Ba2TaOsO6 (P4/mmm)

Ba2TaOsO6 was built from Ba2TaRuO6 (P4/mmm; itself made from BaTaO3 by substitution) by replacing Ru by Os.

How was it computed?
VASP relaxed the cell in PBEsol, with PBE PAW potentials (O, Ba_sv_GW, Ta_pv, Os), a 520 eV cutoff, Gaussian smearing of 0.1 eV. A copy was also relaxed with the machine-learned potential MACE-MPA-0 and rSCAN (GPAW).

Computing times, on virtual CPUs of a shared server
Method | k-points | One run
PBEsol (VASP) | 8×8×4 | not given
rSCAN (GPAW) | 8×8×4 | 10 min on 8 CPUs
MACE-MPA-0 | n/a | under 1 s on 1 CPU
One run is the wall time to compute the 10-atom cell from scratch, at fixed geometry with those k-points, plus any analysis of its bands, orbitals and charges, which differs between methods.

PBEsol often misses the gap of magnetic compounds like this one. The spins were started parallel, and another order may lie lower.

What does the calculation predict?
Property | PBEsol | MACE-MPA-0 | rSCAN
Formation energy (eV/atom) | −2.486 | −2.467 | n/a
Spin moment per atom (μB) | 0.04 | n/a | 0.12
Volume per atom (Å³) | 13.20 | 13.92 | n/a
Bulk modulus (GPa) | n/a | 168 | n/a

It has no band gap in PBEsol, and the states at the Fermi level are mainly Os d and O p. With 11×11×6 k-points in place of 8×8×4, PBEsol gives a spin moment per atom of 0.00 μB.

What is known of its stability?
At 0 K, MACE-MPA-0 finds no imaginary vibration in a supercell of 40 atoms.

Where are the atoms?
The crystal is tetragonal (P4/mmm). Its primitive cell in JSON:
{"lattice_angstrom": [[4.0551, 0.0, 0.0], [0.0, 4.0551, 0.0], [0.0, 0.0, 8.0261]], "species": ["O", "O", "O", "O", "O", "O", "Os", "Ba", "Ba", "Ta"], "fractional": [[0.5, 0.5, 0.7445], [0.0, 0.5, 0.0], [0.5, 0.0, 0.0], [0.5, 0.5, 0.2555], [0.0, 0.5, 0.5], [0.5, 0.0, 0.5], [0.5, 0.5, 0.0], [0.0, 0.0, 0.7668], [0.0, 0.0, 0.2332], [0.5, 0.5, 0.5]]}